Monoclinic GeAsS3 from first principles

This crystal was modelled from SiAsS3 (C2/m) by replacing Si by Ge.

Structure relaxed by r2SCAN+rVV10 in the program VASP. Also run on that structure: G0W0@PBE (VASP). Relaxed separately: rev-vdW-DF2 (VASP).

Computing times, on virtual CPUs of a shared Intel Xeon server
Method | k-points | One run
r2SCAN+rVV10 (VASP) | 7×7×3 | 4.2 min on 4 CPUs
rev-vdW-DF2 (VASP) | 7×7×3 | 3.2 min on 2 CPUs
B3PW91 (VASP) | 4×4×2 | 3.6 min on 16 CPUs
HSE06 (VASP) | 4×4×2 | 3.5 min on 16 CPUs
G0W0@PBE (VASP) | 4×4×2 | 65 min on 16 CPUs
evGW0@r2SCAN (VASP) | 4×4×2 | 26 min on 16 CPUs
One run is the wall time to compute the 10-atom cell from scratch, at fixed geometry with those k-points, plus any analysis of its bands, orbitals and charges, which differs between methods.

A machine-learned potential finds that this structure, once disturbed, distorts and gains at least 43 meV per atom. The G0W0@PBE k-mesh misses a band edge, which was reached by a step of 0.15 eV along the r2SCAN+rVV10 bands. The formation energy's elemental references include the S8 molecule. Optical values are for the mean permittivity over polarisations, from direct transitions, broadened by 0.1 eV or more, and lack excitons, local fields and phonons. They have a k-mesh of their own (10×10×4), which can leave them a few per cent off. For G0W0@PBE they come from the transitions of r2SCAN+rVV10, all moved by the difference between the direct gaps, which can jump by a few tenths of an eV where that gap changes its k-point or its bands. The onset of absorption is not the band gap. In tests on known crystals, it was typically 23% too low in PBEsol and 8% too low in r2SCAN.

The crystal is monoclinic (C2/m). Its primitive cell in POSCAR format:
GeAsS3
1.0
0 -3.5339 0
-6.7922 1.767 0.14
1.1485 0 -9.5406
Ge S As
2 6 2
Direct
0.9063 0.8127 0.6815
0.0937 0.1873 0.3185
0.9334 0.8668 0.232
0.0666 0.1332 0.768
0.8259 0.6518 0.8664
0.1741 0.3482 0.1336
0.6347 0.2694 0.4594
0.3653 0.7306 0.5406
0.5923 0.1846 0.9598
0.4077 0.8154 0.0402

Band gap (eV): r2SCAN+rVV10 gives 1.71, G0W0@PBE gives 2.29, rev-vdW-DF2 gives 1.37
Formation energy (eV/atom): r2SCAN+rVV10 gives −0.282, rev-vdW-DF2 gives −0.290
Volume per atom (Å³): r2SCAN+rVV10 gives 22.84, rev-vdW-DF2 gives 22.93
Onset of strong absorption (10 per μm), in eV: r2SCAN+rVV10 gives 2.22, G0W0@PBE gives 2.75, rev-vdW-DF2 gives 1.90

In r2SCAN+rVV10 the gap is indirect; the valence edge is mainly S p. The self-consistent evGW0@r2SCAN in the program VASP gives a band gap of 2.45 eV.